Relaxed structures: Ge3Si5

Shear strain was applied to Ge3Si5 between [1-100] and [0001]. The strain is the decrease of the right angle between them, in hundredths of a radian. Only the atoms relaxed in the strained cells.

Ge3Si5 (P3m1), +1.12% shear strain between [1-100] and [0001], relaxed in PBEsol (GPAW):
{"group": "Cm", "cell": {"a": 6.742, "b": 3.893, "c": 12.852, "beta": 90.64}, "sites": [["Ge", "2a", 0.1671, 0.5, 0.7815], ["Ge", "2a", 0.3338, 0, 0.0333], ["Ge", "2a", 0.3338, 0, 0.5298], ["Si", "2a", 0.1663, 0.5, 0.9694], ["Si", "2a", 0.1663, 0.5, 0.4655], ["Si", "2a", 0.1669, 0.5, 0.2812], ["Si", "2a", 0.3328, 0, 0.2217], ["Si", "2a", 0.3329, 0, 0.7176]]}

Ge3Si5 (P3m1), +2.25% shear strain between [1-100] and [0001], relaxed in PBEsol (GPAW):
{"group": "Cm", "cell": {"a": 6.743, "b": 3.893, "c": 12.852, "beta": 91.29}, "sites": [["Ge", "2a", 0.1676, 0.5, 0.7815], ["Ge", "2a", 0.3343, 0, 0.0333], ["Ge", "2a", 0.3343, 0, 0.5298], ["Si", "2a", 0.1659, 0.5, 0.9694], ["Si", "2a", 0.1659, 0.5, 0.4654], ["Si", "2a", 0.1672, 0.5, 0.2812], ["Si", "2a", 0.3323, 0, 0.2217], ["Si", "2a", 0.3325, 0, 0.7176]]}

Ge3Si5 (P3m1), +3.38% shear strain between [1-100] and [0001], relaxed in PBEsol (GPAW):
{"group": "Cm", "cell": {"a": 6.743, "b": 3.893, "c": 12.854, "beta": 91.94}, "sites": [["Ge", "2a", 0.1682, 0.5, 0.7815], ["Ge", "2a", 0.3347, 0, 0.0333], ["Ge", "2a", 0.3348, 0, 0.5298], ["Si", "2a", 0.1655, 0.5, 0.9694], ["Si", "2a", 0.1655, 0.5, 0.4654], ["Si", "2a", 0.1674, 0.5, 0.2813], ["Si", "2a", 0.3318, 0, 0.2217], ["Si", "2a", 0.3322, 0, 0.7176]]}
